Relaxed structures: Hf2In5

Films of Hf2In5 with (100) faces were cut to different thicknesses. Each has the bulk's composition, and bare surfaces. The in-plane lattice was held at the bulk's, and all atoms relaxed.

Hf2In5 (P4/mbm), relaxed in r2SCAN:
{"group": "P4/mbm", "cell": {"a": 10.318, "c": 3.054}, "sites": [["Hf", "4g", 0.18, 0.68, 0], ["In", "2c", 0, 0.5, 0.5], ["In", "8j", 0.0615, 0.2085, 0.5]]}

Hf2In5 (P4/mbm), relaxed in PBEsol:
{"group": "P4/mbm", "cell": {"a": 10.219, "c": 3.034}, "sites": [["Hf", "4g", 0.1801, 0.6801, 0], ["In", "2c", 0, 0.5, 0.5], ["In", "8j", 0.0614, 0.2082, 0.5]]}

Hf2In5 (P4/mbm), relaxed in r2SCAN+SOC:
{"group": "P4/mbm", "cell": {"a": 10.308, "c": 3.053}, "sites": [["Hf", "4g", 0.1801, 0.6801, 0], ["In", "2c", 0, 0.5, 0.5], ["In", "8j", 0.0615, 0.2084, 0.5]]}

The (100) surface of Hf2In5 (P4/mbm), 5.1 Å film, relaxed in r2SCAN:
7
Lattice="10.3191 0 0 0 3.054 0 0 0 17.2548" pbc="T T F"
In 8.018 1.527 5.93
In 4.973 1.527 7.136
Hf 7.481 0 8.511
In 0 1.527 8.627
Hf 2.838 0 8.744
In 5.346 1.527 10.119
In 2.302 1.527 11.324

The (100) surface of Hf2In5 (P4/mbm), 5.1 Å film, relaxed in PBEsol:
7
Lattice="10.2186 0 0 0 3.034 0 0 0 17.2548" pbc="T T F"
In 7.962 1.517 5.975
In 4.942 1.517 7.135
Hf 7.402 0 8.528
In 0 1.517 8.627
Hf 2.817 0 8.727
In 5.277 1.517 10.12
In 2.257 1.517 11.28

The (100) surface of Hf2In5 (P4/mbm), 5.1 Å film, relaxed in r2SCAN+SOC:
7
Lattice="10.3078 0 0 0 3.0532 0 0 0 17.2548" pbc="T T F"
In 8.009 1.527 5.935
In 4.967 1.527 7.139
Hf 7.474 0 8.511
In 0 1.527 8.627
Hf 2.834 0 8.744
In 5.34 1.527 10.116
In 2.299 1.527 11.32

The (100) surface of Hf2In5 (P4/mbm), 10.2 Å film, relaxed in r2SCAN:
14
Lattice="10.3191 0 0 0 3.054 0 0 0 22.3641" pbc="T T F"
In 5.662 1.527 6.503
Hf 8.191 0 6.95
In 3.321 1.527 8.091
In 0.16 1.527 8.175
In 7.23 1.527 9.348
Hf 1.872 0 10.313
In 4.523 1.527 11.029
In 9.683 1.527 11.335
Hf 7.031 0 12.051
In 2.07 1.527 13.016
In 5.319 1.527 14.189
In 8.481 1.527 14.273
Hf 3.031 0 15.414
In 0.502 1.527 15.861

The (100) surface of Hf2In5 (P4/mbm), 10.2 Å film, relaxed in PBEsol:
14
Lattice="10.2186 0 0 0 3.034 0 0 0 22.3641" pbc="T T F"
In 5.602 1.517 6.544
Hf 8.121 0 6.961
In 3.281 1.517 8.124
In 0.152 1.517 8.218
In 7.166 1.517 9.349
Hf 1.853 0 10.333
In 4.481 1.517 11.021
In 9.59 1.517 11.343
Hf 6.962 0 12.031
In 2.056 1.517 13.015
In 5.262 1.517 14.147
In 8.39 1.517 14.24
Hf 3.012 0 15.403
In 0.493 1.517 15.82

The (100) surface of Hf2In5 (P4/mbm), 10.2 Å film, relaxed in r2SCAN+SOC:
14
Lattice="10.3078 0 0 0 3.0532 0 0 0 22.3641" pbc="T T F"
In 5.656 1.527 6.511
Hf 8.182 0 6.954
In 3.316 1.527 8.094
In 0.158 1.527 8.181
In 7.224 1.527 9.352
Hf 1.868 0 10.313
In 4.518 1.527 11.026
In 9.672 1.527 11.338
Hf 7.022 0 12.051
In 2.07 1.527 13.012
In 5.312 1.527 14.183
In 8.47 1.527 14.27
Hf 3.028 0 15.41
In 0.502 1.527 15.853

The (100) surface of Hf2In5 (P4/mbm), 15.3 Å film, relaxed in r2SCAN:
21
Lattice="10.3191 0 0 0 3.054 0 0 0 27.4734" pbc="T T F"
In 5.653 1.527 6.498
Hf 8.202 0 6.866
In 3.245 1.527 8.003
In 0.128 1.527 8.187
In 7.278 1.527 9.283
Hf 1.846 0 10.305
In 4.526 1.527 10.804
In 9.702 1.527 11.431
Hf 7.065 0 11.937
In 2.116 1.527 13.057
In 5.16 1.527 13.737
In 8.203 1.527 14.417
Hf 3.254 0 15.536
In 0.617 1.527 16.043
In 5.793 1.527 16.67
Hf 8.473 0 17.169
In 3.041 1.527 18.19
In 10.192 1.527 19.286
In 7.074 1.527 19.471
Hf 2.117 0 20.608
In 4.666 1.527 20.975

The (100) surface of Hf2In5 (P4/mbm), 15.3 Å film, relaxed in PBEsol:
21
Lattice="10.2186 0 0 0 3.034 0 0 0 27.4734" pbc="T T F"
In 5.598 1.517 6.574
Hf 8.133 0 6.912
In 3.2 1.517 8.055
In 0.121 1.517 8.254
In 7.22 1.517 9.316
Hf 1.83 0 10.35
In 4.488 1.517 10.824
In 9.607 1.517 11.464
Hf 6.992 0 11.949
In 2.089 1.517 13.073
In 5.109 1.517 13.737
In 8.13 1.517 14.401
Hf 3.226 0 15.524
In 0.612 1.517 16.009
In 5.731 1.517 16.65
Hf 8.389 0 17.123
In 2.999 1.517 18.158
In 10.097 1.517 19.219
In 7.019 1.517 19.418
Hf 2.085 0 20.562
In 4.621 1.517 20.9

The (100) surface of Hf2In5 (P4/mbm), 15.3 Å film, relaxed in r2SCAN+SOC:
21
Lattice="10.3078 0 0 0 3.0532 0 0 0 27.4734" pbc="T T F"
In 5.65 1.527 6.506
Hf 8.196 0 6.874
In 3.244 1.527 8.007
In 0.13 1.527 8.194
In 7.271 1.527 9.289
Hf 1.845 0 10.307
In 4.522 1.527 10.806
In 9.692 1.527 11.434
Hf 7.058 0 11.94
In 2.114 1.527 13.056
In 5.154 1.527 13.737
In 8.194 1.527 14.417
Hf 3.25 0 15.534
In 0.616 1.527 16.039
In 5.786 1.527 16.668
Hf 8.463 0 17.167
In 3.037 1.527 18.185
In 10.178 1.527 19.279
In 7.064 1.527 19.466
Hf 2.112 0 20.599
In 4.657 1.527 20.967
